Crystal record: AgLaZnIn2 (I4mm)

AgLaZnIn2 was built from MgLaZnIn2 (I4mm) by replacing Mg by Ag.

We optimised the atoms and lattice with plane-wave r2SCAN in our DFT code, keeping the symmetry. For comparison we relaxed it with the hybrid HSE06 (our DFT code).

Computing times, on virtual CPUs of a shared AMD EPYC server
Method | k-points | One run
r2SCAN (our DFT code) | 9×9×9 | 85 s on 1 CPU
r2SCAN+rVV10 (VASP) | 9×9×9 | not given
HSE06 (our DFT code) | 7×7×7 | 86 s on 4 CPUs
One run is the wall time to compute the 5-atom cell from scratch, at fixed geometry with those k-points, plus any analysis of its bands, orbitals and charges, which differs between methods.

The plasma energy is the unscreened one, from the bands' slopes on the Fermi surface, which was sampled on a fine grid of its own, and not on the k-mesh. It is not the plasmon's energy, which is shifted by transitions between bands. Among metals that have been measured, Drude fits to optical data mostly come within 10% of such values for simple and noble metals. They are up to about 40% lower for transition metals and their compounds, and lower still for strongly correlated ones. The mean over directions is a root mean square. The resistivity is only the part that phonons cause in a perfect, ordered crystal, by the Boltzmann equation with harmonic phonons and no thermal expansion. In tests, half of 74 compounds measured 1.1 to 2 times r2SCAN's value, or 1.2 to 2.1 times PBEsol's, in part from their defects. A quarter measured more, carbides often several times as much, and a few about a third less than was computed. The mean over directions is the inverse of the mean conductivity, and is near a polycrystal's value. HSE06 tends to make a metal's bands too wide and its moments too large, so a GGA is often nearer to measurement.

Method | Formation energy (eV/atom) | Volume per atom (Å³) | Resistivity from phonons at 300 K (mean over directions), in μΩ cm | Drude plasma energy (mean over directions), in eV
r2SCAN | −0.456 | 23.51 | 21.9 | 5.00
HSE06 | −0.444 | 23.79 | n/a | n/a

It has no band gap in r2SCAN. It has none in HSE06 either.

At 0 K, r2SCAN finds no imaginary vibration in a supercell of 135 atoms.

The crystal is tetragonal (I4mm). Its primitive cell in extended XYZ format, in Å:
5
Lattice="-4.4845 0 0 0 4.4845 0 2.2423 -2.2423 -5.8462" pbc="T T T"
Ag -2.242 2.242 -1.358
Zn 0 0 -4.698
In -2.242 0 -3.054
In 0 2.242 -3.054
La 0 0 -0.039